Computed properties of ScRuC2 (P4/nmm)

This crystal was modelled from ScFeC2 (P4/nmm) by replacing Fe by Ru.

Our DFT code relaxed the cell in PBEsol, with our DFT code's soft PAW datasets, plane waves to 420 eV, Gaussian smearing of 0.1 eV. A copy was also relaxed with the hybrid HSE06 (our DFT code), the machine-learned potential PET-OMat-S and r2SCAN (our DFT code).

Computing times, on virtual CPUs of a shared AMD EPYC server
Method | k-points | One run
PBEsol (our DFT code) | 11×11×5 | 22 s on 1 CPU
r2SCAN (our DFT code) | 11×11×5 | 20 s on 1 CPU
mBEEF (VASP) | 11×11×5 | not given
HSE06 (our DFT code) | 9×9×4 | 41 s on 4 CPUs
PET-OMat-S | n/a | under 1 s on 1 CPU
One run is the wall time to compute the 8-atom cell from scratch, at fixed geometry with those k-points, plus any analysis of its bands, orbitals and charges, which differs between methods.

The formation energy's elemental references include diamond-cubic C. HSE06 tends to make a metal's bands too wide and its moments too large, so a GGA is often nearer to measurement. The density of states is a broadened average over interpolated bands, and can be 20% or more from the value at the Fermi level itself.

Property | PBEsol | HSE06 | PET-OMat-S | r2SCAN
Formation energy (eV/atom) | −0.123 | −0.151 | −0.138 | −0.202
Volume per atom (Å³) | 11.49 | 11.52 | 11.75 | 11.67
Bulk modulus (GPa) | 209 | 217 | 200 | 208
Density of states at E_F (states/eV per atom) | 0.53 | 0.44 | n/a | 0.53
Shear modulus (GPa) | 58 | 51 | 62 | 58
Debye temperature from elasticity (K) | 456 | 432 | 472 | 458
Highest phonon at Γ (cm⁻¹) | 1217 | 1239 | 1218 | 1213

It has no band gap in PBEsol. It has none in HSE06 either.

At 0 K, PBEsol finds no imaginary vibration at the zone centre.

The crystal is tetragonal (P4/nmm). Its primitive cell in POSCAR format:
ScRuC2
1.0
3.5552 0 0
0 3.5552 0
0 0 7.2746
C Sc Ru
4 2 2
Direct
0.5 0 0.6473
0 0.5 0.3527
0.5 0 0.8407
0 0.5 0.1593
0.5 0 0.3537
0 0.5 0.6463
0 0 0
0.5 0.5 0